Computed properties of Al3GaS3Se3 (R3)

This crystal was derived from In3GaS3Se3 (R3; itself made from In2S3 by substitution) by replacing In by Al.

Method
Our DFT code relaxed the cell in PBEsol, with our DFT code's soft PAW datasets, plane waves to 420 eV, Gaussian smearing of 0.02 eV. A copy was also relaxed with the hybrid HSE06 (our DFT code), the machine-learned potential SevenNet-l3i5 and r2SCAN (our DFT code).

Computing times, on virtual CPUs of a shared AMD EPYC server
Method | k-points | One run
PBEsol (our DFT code) | 5×5×5 | 27 s on 1 CPU
r2SCAN (our DFT code) | 5×5×5 | 27 s on 1 CPU
HSE06 (our DFT code) | 3×3×3 | 64 s on 1 CPU
HSE12s (VASP) | 3×3×3 | not given
HSE06 (VASP) | 3×3×3 | not given
SevenNet-l3i5 | n/a | under 1 s on 1 CPU
One run is the wall time to compute the 10-atom cell from scratch, at fixed geometry with those k-points, plus any analysis of its bands, orbitals and charges, which differs between methods. Semilocal runs correct the energies, forces and stresses of HSE06 (our DFT code), HSE12s (VASP) and HSE06 (VASP) for a coarse k-mesh, and a single run's time leaves them out.

The formation energy's elemental references include the S8 molecule. The HSE06 k-mesh is coarse, which can put its gap about 0.1 eV off.

Structure
data_Al3GaS3Se3
_symmetry_space_group_name_H-M 'R3'
_symmetry_Int_Tables_number 146
_cell_length_a 6.23
_cell_length_b 6.23
_cell_length_c 16.856
_cell_angle_alpha 90
_cell_angle_beta 90
_cell_angle_gamma 120
loop_
_atom_site_label
_atom_site_fract_x
_atom_site_fract_y
_atom_site_fract_z
S1 0.3685 0.0291 0.0832
Ga1 0 0 0.145
Se1 0.3085 0.3072 0.251
Al1 0 0 0.3519
Al2 0 0 0.6555
Al3 0 0 0.8448

Al has 3 S at 2.42 to 2.47 and 3 Se at 2.48 to 2.56 Å; Ga has 3 S at 2.44 and 3 Se at 2.62 Å.

Stability
At 0 K, PBEsol finds no imaginary vibration at the zone centre.

Properties
Property | PBEsol | HSE06 | SevenNet-l3i5 | r2SCAN
Band gap (eV) | 1.10 | 2.02 | n/a | 1.57
Formation energy (eV/atom) | −0.825 | −0.898 | −0.756 | −0.927
Volume per atom (Å³) | 18.89 | 18.96 | 19.59 | 19.09
Mean static permittivity | n/a | n/a | n/a | 18.6
Bulk modulus (GPa) | 88 | n/a | 85 | 91
Harmonic-mean electron mass (m_e) | 0.132 | n/a | n/a | 0.602

In PBEsol the gap is nearly direct; the valence edge is mainly Se p; the conduction edge is mainly Al s, Ga s and S s.